Computed properties of TlCuTiSe3 (P21/m)

This crystal was built from TlCuTiTe3 (P21/m) by replacing Te by Se.

VASP relaxed the cell in HSE06, with PBE PAW potentials (Ti_sv, Cu, Se, Tl_d), a 500 eV cutoff, Gaussian smearing of 0.1 eV, 25% exact exchange screened at 0.2 1/Å, and energies, forces and stresses corrected to twice the k-points along each axis by r2SCAN's change. That geometry also served for mBEEF (VASP). A copy was also relaxed with r2SCAN (VASP) and the machine-learned potential PET-OMAD-S.

Computing times, on virtual CPUs of a shared Intel Xeon server
Method | k-points | One run
HSE06 (VASP) | 2×4×2 | 16 min on 16 CPUs
r2SCAN (VASP) | 4×8×3 | 3.4 min on 16 CPUs
mBEEF (VASP) | 4×8×3 | 9.1 min on 8 CPUs
PET-OMAD-S | n/a | under 1 s on 1 CPU
One run is the wall time to compute the 12-atom cell from scratch, at fixed geometry with those k-points, plus any analysis of its bands, orbitals and charges, which differs between methods. Semilocal runs correct the energies, forces and stresses of HSE06 (VASP) for a coarse k-mesh, and a single run's time leaves them out.

Spin-orbit coupling is left out of the properties listed below, though the crystal holds Tl. mBEEF is a meta-GGA that was fitted to molecules, solids and adsorption together. mBEEF typically makes a semiconductor's gap 0.5 eV too narrow. The HSE06 k-mesh is coarse, which can put its gap about 0.1 eV off.

The crystal is monoclinic (P21/m). Its primitive cell in POSCAR format:
TlCuTiSe3
1.0
8.2095 0 0.0276
0 3.7433 0
-3.937 0 9.0447
Ti Cu Se Tl
2 2 6 2
Direct
0.8023 0.75 0.3319
0.1977 0.25 0.6681
0.4233 0.75 0.8965
0.5767 0.25 0.1035
0.3992 0.75 0.6456
0.6008 0.25 0.3544
0.7487 0.75 0.0675
0.2513 0.25 0.9325
0.9594 0.75 0.623
0.0406 0.25 0.377
0.2346 0.75 0.218
0.7654 0.25 0.782

Band gap (eV): HSE06 gives 0.93, r2SCAN gives 0.36, mBEEF gives 0.49
Formation energy (eV/atom): HSE06 gives −0.868, r2SCAN gives −0.872, PET-OMAD-S gives −0.736
Volume per atom (Å³): HSE06 gives 23.20, r2SCAN gives 23.21, PET-OMAD-S gives 21.93
Bulk modulus (GPa): PET-OMAD-S gives 39
Harmonic-mean electron mass (m_e): r2SCAN gives 1.148

In HSE06 the gap is indirect. PBEsol in the program VASP disagrees on the band gap, giving 0.09 eV.

At 0 K, PET-OMAD-S finds no imaginary vibration in a supercell of 24 atoms.